Computed properties of CeIrSn3 (I4mm)

This crystal was modelled from CeIrGe3 (I4mm) by replacing Ge by Sn.

How was it computed?
Our DFT code relaxed the cell in PBEsol, with our DFT code's soft PAW datasets, plane waves to 420 eV, Gaussian smearing of 0.1 eV. That geometry also served for the hybrid HISS (our DFT code). A copy was also relaxed with the machine-learned potential SevenNet-0.

Computing times, on virtual CPUs of a shared AMD EPYC server
Method | k-points | One run
PBEsol (our DFT code) | 9×9×9 | 2.1 min on 2 CPUs
r2SCAN (GPAW) | 9×9×9 | not given
MS1 (VASP) | 9×9×9 | not given
HISS (our DFT code) | 7×7×7 | 6.1 min on 8 CPUs
SevenNet-0 | n/a | under 1 s on 1 CPU
One run is the wall time to compute the 5-atom cell from scratch, at fixed geometry with those k-points, plus any analysis of its bands, orbitals and charges, which differs between methods.

A machine-learned potential finds that this structure, once disturbed, distorts and gains at least 15 meV per atom. HISS tends to make a metal's bands too wide and its moments too large, so a GGA is often nearer to measurement. HISS is a doubly range-separated hybrid on PBE, with exact exchange only at middle range. The density of states is a broadened average over interpolated bands, and can be 20% or more from the value at the Fermi level itself. Bulk CeIrSn3 was computed with parallel spins. At its relaxed geometry under PBEsol, the lower of two antiparallel starts ends within 15 meV per magnetic atom, so the true order is left open.

Where are the atoms?
data_CeIrSn3
_symmetry_space_group_name_H-M 'I4mm'
_symmetry_Int_Tables_number 107
_cell_length_a 4.731
_cell_length_b 4.731
_cell_length_c 10.861
_cell_angle_alpha 90
_cell_angle_beta 90
_cell_angle_gamma 90
loop_
_atom_site_label
_atom_site_fract_x
_atom_site_fract_y
_atom_site_fract_z
Sn1 0 0 0.4336
Sn2 0 0.5 0.2609
Ce1 0 0 0.9955
Ir1 0 0 0.6652

What is known of its stability?
At 0 K, SevenNet-0 finds a vibration that is very soft or unstable.

What does the calculation predict?
Method | Formation energy (eV/atom) | Spin moment per atom (μB) | Volume per atom (Å³) | Density of states at E_F (states/eV per atom)
PBEsol | −0.455 | 0.19 | 24.31 | 2.15
HISS | n/a | 0.20 | n/a | 0.23
SevenNet-0 | −0.482 | n/a | 25.31 | n/a

It has no band gap in PBEsol, and the states at the Fermi level are mainly Ce f. It has none in HISS either. LDA in the program VASP disagrees on the density of states at E_F, giving 2.74 states/eV per atom. The hybrid HSE06 in our DFT code has no result, as its electronic state failed the program's own checks.